Crystal record: Bi3CoO6 (P1)

The starting structure is that of CrAl3O6 (R3), with Cr replaced by Co, and Al replaced by Bi.

Method
VASP relaxed the atoms and the lattice in PBE+U, with PBE PAW potentials (O, Co, Bi), a 520 eV cutoff, Gaussian smearing of 0.05 eV, U = 3.32 eV on Co d and 4×4×3 k-points along the computed cell's own vectors. r2SCAN was run once at that geometry, with no U, from the same starting spins. The spins are collinear and spin–orbit coupling is left out, so no moment has an orbital part. An atom's moment is the part within a sphere round it, so the atoms' moments needn't add up to the cell's. In a test, such moments on V to Ni lay typically 0.2 to 0.4 μB from measured ordered moments. In a test, a search of spin orders like the one below ended with antiparallel spins for three in four known antiferromagnets, and with parallel ones for seven in eight ferromagnets.

Computing times, on virtual CPUs of a shared server
Method | k-points | Work | Runs | Total CPU time
PBE+U (VASP) | 4×4×3 | 1 cell of 20 atoms, relaxed | 39 | 22 h
r2SCAN (VASP) | 4×4×3 | 1 cell of 20 atoms, fixed geometry | 1 | 6.4 h
A total includes any relaxation, mostly from another method's geometry, and further runs for band edges, spin states, other properties or references, whose cells and meshes can differ.

The relaxed crystal lies within 0.1 Å of the higher symmetry R3. In a test of crystals so near a higher symmetry, about one in twenty had stopped over 1 meV per atom short of its minimum. In a metal, r2SCAN tends to overstate moments. The PBE+U formation energy is against the pure elements, each relaxed by the same method but with no U on Co. It includes the fitted corrections of Wang et al. (2021) that the Materials Project uses: −0.687 eV for each O and −1.638 eV for each Co. In a test on known compounds, such values lay typically 0.05 eV per atom from measured enthalpies, and over 0.18 in one case of ten. It doesn't show whether the crystal is stable against other compounds.

Structure
The crystal is triclinic (P1). Its 20-atom cell in fractional coordinates:
a, b, c = 5.915, 6.012, 8.408 Å; α, β, γ = 88.79°, 90.09°, 90.39°
O 0.7635 0.0115 0.2252
O 0.8367 0.611 0.6207
O 0.398 0.8482 0.3873
O 0.0988 0.3498 0.407
O 0.6854 0.1273 0.6223
O 0.219 0.0297 0.7208
O 0.2635 0.5115 0.7252
O 0.3367 0.111 0.1207
O 0.898 0.3482 0.8873
O 0.5988 0.8498 0.907
O 0.1854 0.6273 0.1223
O 0.719 0.5297 0.2208
Co 0.0043 0.293 0.6473
Co 0.5043 0.793 0.1473
Bi 0.0033 0.7209 0.8602
Bi 0.0012 0.7156 0.3595
Bi 0.0024 0.2842 0.1417
Bi 0.5033 0.2209 0.3602
Bi 0.5012 0.2156 0.8595
Bi 0.5024 0.7842 0.6417

Spin moments in μB, in the same order of atoms:
PBE+U: 0.08 −0.08 −0.09 0.06 −0.04 −0.03 −0.08 0.08 0.09 −0.06 0.04 0.03 2.67 −2.67 0.00 0.00 0.06 0.00 0.00 −0.06
r2SCAN: 0.03 −0.04 −0.12 0.08 0.01 0.02 −0.03 0.04 0.13 −0.08 −0.01 −0.02 2.72 −2.72 0.00 0.00 0.04 0.00 0.00 −0.03

Results
Property | Method and value
Net spin moment of the 20-atom cell | PBE+U gives 0.00 μB, r2SCAN gives 0.00 μB
Formation energy | PBE+U gives −1.464 eV/atom
Volume | PBE+U gives 14.94 Å³ per atom

In PBE+U the state given has antiparallel spins that cancel, and no gap or one of under 0.1 eV. Its spins started with sizes of 4 μB on Co. The cell was doubled to hold this order. The crystal was first relaxed from a start with parallel spins, and two other patterns of signs were then tried at that geometry. The lower lay 480 meV per atom of Co below the first state, so it was relaxed in its turn and was taken further. The first had parallel spins, with a net moment of 7.96 μB for this cell. An order that wasn't tried may lie lower. The same was done from low starting moments on Co, which ended 29 meV per atom higher, with no moment on Co. While the symmetry was kept, the lowest of these states had partly filled d levels and no gap. So it was relaxed again with no symmetry, which lets the d orbitals fill otherwise. That lowered it by 12 meV per atom, and gave the structure and values here. The orders weren't compared again. Any distortions of under 0.02 Å were then averaged out. The crystal started in the space group R3 and ended in P1. That change may belong to this one state at 0 K, and need not be seen in a sample.